Relaxed structures: Ti3C2Si

One point defect at a time was put into Ti3C2Si: C vacancy; C-on-Si antisite; Ti vacancy (6-fold site). The perfect cell has 48 atoms. Its lattice was held, and the atoms relaxed.

A neutral C vacancy in Ti3C2Si (P63/mmc), 48-atom cell, relaxed in PBEsol:
{"group": "P3m1", "cell": {"a": 6.085, "c": 17.581}, "sites": [["C", "1a", 0, 0, 0.072], ["C", "1c", "2/3", "1/3", 0.5724], ["C", "1c", "2/3", "1/3", 0.9277], ["C", "3d", 0.1659, 0.3317, 0.5715], ["C", "3d", 0.1668, 0.3337, 0.9278], ["C", "3d", 0.5, 0.0001, 0.072], ["C", "3d", 0.5004, 0.0008, 0.4279], ["Si", "1b", "1/3", "2/3", 0.2485], ["Si", "1b", "1/3", "2/3", 0.7507], ["Si", "3d", 0.3297, 0.1649, 0.7501], ["Si", "3d", 0.3319, 0.1659, 0.2501], ["Ti", "1a", 0, 0, 0.6342], ["Ti", "1a", 0, 0, 0.8655], ["Ti", "1b", "1/3", "2/3", 0], ["Ti", "1b", "1/3", "2/3", 0.4996], ["Ti", "1c", "2/3", "1/3", 0.1345], ["Ti", "1c", "2/3", "1/3", 0.3652], ["Ti", "3d", 0.0024, 0.5012, 0.6358], ["Ti", "3d", 0.1666, 0.3332, 0.1348], ["Ti", "3d", 0.1704, 0.3408, 0.3635], ["Ti", "3d", 0.3332, 0.1666, 0.9999], ["Ti", "3d", 0.3441, 0.1721, 0.5021], ["Ti", "3d", 0.5, 0.0001, 0.8651]]}

A neutral C-on-Si antisite in Ti3C2Si (P63/mmc), 48-atom cell, relaxed in PBEsol:
{"group": "Amm2", "cell": {"a": 17.581, "b": 6.085, "c": 10.539}, "sites": [["C", "2a", 0, 0, 0.1474], ["C", "4c", 0.1744, 0, 0.6633], ["C", "4c", 0.1762, 0, 0.1657], ["C", "4c", 0.3197, 0, 0.3309], ["C", "4c", 0.3199, 0, 0.8309], ["C", "8f", 0.1726, 0.2491, 0.4142], ["C", "8f", 0.3196, 0.2498, 0.0808], ["Si", "2a", 0, 0, 0.5122], ["Si", "2b", 0.5, 0, 0.4979], ["Si", "2b", 0.5, 0, 0.9972], ["Si", "4d", 0, 0.2248, 0.7398], ["Si", "4e", 0.5, 0.249, 0.7474], ["Ti", "4c", 0.1087, 0, 0.3293], ["Ti", "4c", 0.1138, 0, 0.8264], ["Ti", "4c", 0.2465, 0, 0.4976], ["Ti", "4c", 0.2469, 0, 0.9975], ["Ti", "4c", 0.3827, 0, 0.664], ["Ti", "4c", 0.3831, 0, 0.1641], ["Ti", "8f", 0.1107, 0.2428, 0.0822], ["Ti", "8f", 0.2474, 0.2492, 0.2476], ["Ti", "8f", 0.3828, 0.2496, 0.4143]]}

A neutral Ti vacancy (6-fold site) in Ti3C2Si (P63/mmc), 48-atom cell, relaxed in PBEsol:
{"group": "P-3m1", "cell": {"a": 6.085, "c": 17.581}, "sites": [["C", "2d", "1/3", "2/3", 0.5703], ["C", "2d", "1/3", "2/3", 0.9283], ["C", "6i", 0.1671, 0.3343, 0.0724], ["C", "6i", 0.1718, 0.3435, 0.4247], ["Si", "2c", 0, 0, 0.2502], ["Si", "6i", 0.0141, 0.5071, 0.75], ["Ti", "1a", 0, 0, 0], ["Ti", "2d", "1/3", "2/3", 0.1362], ["Ti", "2d", "1/3", "2/3", 0.3626], ["Ti", "3e", 0, 0.5, 0], ["Ti", "3f", 0, 0.5, 0.5], ["Ti", "6i", 0.164, 0.328, 0.6314], ["Ti", "6i", 0.1666, 0.3333, 0.8657]]}
